Relaxed structures: LaAsTe

Films of LaAsTe with (010) faces were cut to different thicknesses. Each has the bulk's composition, and bare surfaces. The in-plane lattice was held at the bulk's, and all atoms relaxed.

The (010) surface of LaAsTe (Pnma), 4.1 Å film, relaxed in r2SCAN (VASP):
12
Lattice="10.4008 0 0 0 7.9353 0 0 0 15.0723" pbc="T T F"
Te 4.145 0.923 5.852
Te 1.055 4.89 5.852
As 9.711 0.57 6.816
As 5.89 4.538 6.816
La 1.608 2.321 7.447
La 3.593 6.289 7.447
La 6.808 1.647 7.625
La 8.793 5.614 7.625
As 4.511 3.397 8.256
As 0.69 7.365 8.256
Te 9.346 3.045 9.22
Te 6.255 7.013 9.22

The (010) surface of LaAsTe (Pnma), 4.1 Å film, relaxed in PBEsol (VASP):
12
Lattice="10.248 0 0 0 7.7594 0 0 0 15.0723" pbc="T T F"
Te 4.018 0.912 5.899
Te 1.106 4.791 5.899
As 9.574 0.587 6.802
As 5.798 4.467 6.802
La 6.711 1.594 7.509
La 8.661 5.473 7.509
La 1.587 2.286 7.563
La 3.537 6.166 7.563
As 4.45 3.293 8.271
As 0.674 7.172 8.271
Te 9.142 2.968 9.173
Te 6.23 6.848 9.173

The (010) surface of LaAsTe (Pnma), 6.2 Å film, relaxed in r2SCAN (VASP):
18
Lattice="10.4008 0 0 0 7.9353 0 0 0 17.1446" pbc="T T F"
Te 3.647 0.777 6.394
Te 1.554 4.744 6.394
As 9.765 0.692 6.613
La 6.584 1.713 6.569
As 5.837 4.659 6.613
La 9.017 5.681 6.569
La 1.638 2.295 8.572
Te 8.696 3.091 8.572
As 4.91 3.402 8.572
La 3.563 6.263 8.572
Te 6.905 7.059 8.572
As 0.29 7.369 8.572
As 9.765 0.692 10.532
As 5.837 4.659 10.532
La 6.584 1.713 10.575
La 9.017 5.681 10.575
Te 3.647 0.777 10.751
Te 1.554 4.744 10.751

The (010) surface of LaAsTe (Pnma), 6.2 Å film, relaxed in PBEsol (VASP):
18
Lattice="10.248 0 0 0 7.7594 0 0 0 17.1446" pbc="T T F"
Te 3.584 0.861 6.471
Te 1.54 4.74 6.471
As 9.617 0.674 6.647
La 6.541 1.651 6.558
As 5.755 4.554 6.647
La 8.831 5.531 6.558
La 1.533 2.256 8.572
Te 8.544 3.012 8.572
As 4.776 3.176 8.572
La 3.591 6.135 8.572
Te 6.828 6.891 8.572
As 0.348 7.056 8.572
As 9.617 0.674 10.497
As 5.755 4.554 10.497
La 6.541 1.651 10.587
La 8.831 5.531 10.587
Te 3.584 0.861 10.674
Te 1.54 4.74 10.674

The (010) surface of LaAsTe (Pnma), 8.3 Å film, relaxed in r2SCAN (VASP):
24
Lattice="10.4008 0 0 0 7.9353 0 0 0 19.2169" pbc="T T F"
As 9.84 0.439 6.331
As 5.761 4.407 6.331
Te 3.866 1.008 6.39
Te 1.334 4.976 6.39
La 7.126 1.682 6.714
La 8.475 5.65 6.714
As 4.784 2.965 8.018
As 0.416 6.933 8.018
La 1.291 2.102 8.202
La 3.91 6.07 8.202
Te 8.693 3.33 8.899
Te 6.908 7.297 8.899
Te 3.493 0.638 10.318
Te 1.708 4.606 10.318
La 6.491 1.865 11.015
La 9.11 5.833 11.015
As 9.984 1.002 11.199
As 5.617 4.97 11.199
La 1.926 2.285 12.503
La 3.274 6.253 12.503
Te 9.067 2.959 12.827
Te 6.534 6.927 12.827
As 4.64 3.529 12.886
As 0.561 7.496 12.886

The (010) surface of LaAsTe (Pnma), 8.3 Å film, relaxed in PBEsol (VASP):
24
Lattice="10.248 0 0 0 7.7594 0 0 0 19.2169" pbc="T T F"
As 9.697 0.435 6.442
As 5.675 4.314 6.442
Te 3.797 0.966 6.489
Te 1.327 4.846 6.489
La 6.99 1.617 6.727
La 8.382 5.497 6.727
As 4.711 2.877 8.166
As 0.413 6.757 8.166
La 1.29 2.055 8.274
La 3.834 5.935 8.274
Te 8.562 3.231 8.895
Te 6.81 7.11 8.895
Te 3.438 0.649 10.322
Te 1.686 4.529 10.322
La 6.414 1.825 10.942
La 8.958 5.705 10.942
As 9.835 1.002 11.051
As 5.537 4.882 11.051
La 1.866 2.263 12.49
La 3.258 6.142 12.49
Te 8.921 2.913 12.728
Te 6.451 6.793 12.728
As 4.573 3.445 12.775
As 0.551 7.325 12.775
